Relaxed structures: Ag2Bi2ZrO4Se2

Biaxial strain was applied to Ag2Bi2ZrO4Se2 in the (001) plane. Positive strain is tensile. Indices refer to the conventional cell of the ordered crystal (I4/mmm). The atoms and the rest of the lattice relaxed, so that the only stress is the imposed one.

Ag2Bi2ZrO4Se2 (I4/mmm), unstable to distortion according to a learned potential, relaxed in BEEF-vdW (VASP):
{"group": "I4/mmm", "cell": {"a": 3.881, "c": 25.335}, "sites": [["Ag", "4d", 0, 0.5, 0.25], ["Bi", "4e", 0, 0, 0.3987], ["O", "8g", 0, 0.5, 0.0492], ["Se", "4e", 0, 0, 0.1689], ["Zr", "2a", 0, 0, 0]]}

Ag2Bi2ZrO4Se2 (I4/mmm), -1.5% biaxial strain in the (001) plane, relaxed in r2SCAN (VASP):
{"group": "I4/mmm", "cell": {"a": 3.775, "c": 25.212}, "sites": [["Ag", "4d", 0, 0.5, 0.25], ["Bi", "4e", 0, 0, 0.3983], ["O", "8g", 0, 0.5, 0.0494], ["Se", "4e", 0, 0, 0.1693], ["Zr", "2a", 0, 0, 0]]}

Ag2Bi2ZrO4Se2 (I4/mmm), -1.5% biaxial strain in the (001) plane, relaxed in PBEsol (VASP):
{"group": "I4/mmm", "cell": {"a": 3.75, "c": 24.911}, "sites": [["Ag", "4d", 0, 0.5, 0.25], ["Bi", "4e", 0, 0, 0.3971], ["O", "8g", 0, 0.5, 0.0497], ["Se", "4e", 0, 0, 0.1698], ["Zr", "2a", 0, 0, 0]]}

Ag2Bi2ZrO4Se2 (I4/mmm), -0.75% biaxial strain in the (001) plane, relaxed in r2SCAN (VASP):
{"group": "I4/mmm", "cell": {"a": 3.804, "c": 25.063}, "sites": [["Ag", "4d", 0, 0.5, 0.25], ["Bi", "4e", 0, 0, 0.3982], ["O", "8g", 0, 0.5, 0.0495], ["Se", "4e", 0, 0, 0.1694], ["Zr", "2a", 0, 0, 0]]}

Ag2Bi2ZrO4Se2 (I4/mmm), -0.75% biaxial strain in the (001) plane, relaxed in PBEsol (VASP):
{"group": "I4/mmm", "cell": {"a": 3.779, "c": 24.753}, "sites": [["Ag", "4d", 0, 0.5, 0.25], ["Bi", "4e", 0, 0, 0.3969], ["O", "8g", 0, 0.5, 0.0498], ["Se", "4e", 0, 0, 0.1699], ["Zr", "2a", 0, 0, 0]]}

Ag2Bi2ZrO4Se2 (I4/mmm), +0.75% biaxial strain in the (001) plane, relaxed in r2SCAN (VASP):
{"group": "I4/mmm", "cell": {"a": 3.861, "c": 24.771}, "sites": [["Ag", "4d", 0, 0.5, 0.25], ["Bi", "4e", 0, 0, 0.398], ["O", "8g", 0, 0.5, 0.0499], ["Se", "4e", 0, 0, 0.1695], ["Zr", "2a", 0, 0, 0]]}

Ag2Bi2ZrO4Se2 (I4/mmm), +0.75% biaxial strain in the (001) plane, relaxed in PBEsol (VASP):
{"group": "I4/mmm", "cell": {"a": 3.836, "c": 24.439}, "sites": [["Ag", "4d", 0, 0.5, 0.25], ["Bi", "4e", 0, 0, 0.3966], ["O", "8g", 0, 0.5, 0.0502], ["Se", "4e", 0, 0, 0.1699], ["Zr", "2a", 0, 0, 0]]}

Ag2Bi2ZrO4Se2 (I4/mmm), +1.5% biaxial strain in the (001) plane, relaxed in r2SCAN (VASP):
{"group": "I4/mmm", "cell": {"a": 3.89, "c": 24.626}, "sites": [["Ag", "4d", 0, 0.5, 0.25], ["Bi", "4e", 0, 0, 0.3979], ["O", "8g", 0, 0.5, 0.0501], ["Se", "4e", 0, 0, 0.1695], ["Zr", "2a", 0, 0, 0]]}

Ag2Bi2ZrO4Se2 (I4/mmm), +1.5% biaxial strain in the (001) plane, relaxed in PBEsol (VASP):
{"group": "I4/mmm", "cell": {"a": 3.864, "c": 24.283}, "sites": [["Ag", "4d", 0, 0.5, 0.25], ["Bi", "4e", 0, 0, 0.3965], ["O", "8g", 0, 0.5, 0.0504], ["Se", "4e", 0, 0, 0.17], ["Zr", "2a", 0, 0, 0]]}

Ag2Bi2ZrO4Se2 (I4/mmm), +1.5% biaxial strain in the (001) plane, relaxed in BEEF-vdW (VASP):
{"group": "I4/mmm", "cell": {"a": 3.94, "c": 25.057}, "sites": [["Ag", "4d", 0, 0.5, 0.25], ["Bi", "4e", 0, 0, 0.3985], ["O", "8g", 0, 0.5, 0.0496], ["Se", "4e", 0, 0, 0.169], ["Zr", "2a", 0, 0, 0]]}

Ag2Bi2ZrO4Se2 (I4/mmm), +1.5% biaxial strain in the (001) plane, other dimensions held, relaxed in r2SCAN (VASP):
{"group": "I4/mmm", "cell": {"a": 3.89, "c": 24.913}, "sites": [["Ag", "4d", 0, 0.5, 0.25], ["Bi", "4e", 0, 0, 0.3986], ["O", "8g", 0, 0.5, 0.0497], ["Se", "4e", 0, 0, 0.1697], ["Zr", "2a", 0, 0, 0]]}

Ag2Bi2ZrO4Se2 (I4/mmm), +1.5% biaxial strain in the (001) plane, other dimensions held, relaxed in PBEsol (VASP):
{"group": "I4/mmm", "cell": {"a": 3.864, "c": 24.609}, "sites": [["Ag", "4d", 0, 0.5, 0.25], ["Bi", "4e", 0, 0, 0.3973], ["O", "8g", 0, 0.5, 0.05], ["Se", "4e", 0, 0, 0.1702], ["Zr", "2a", 0, 0, 0]]}
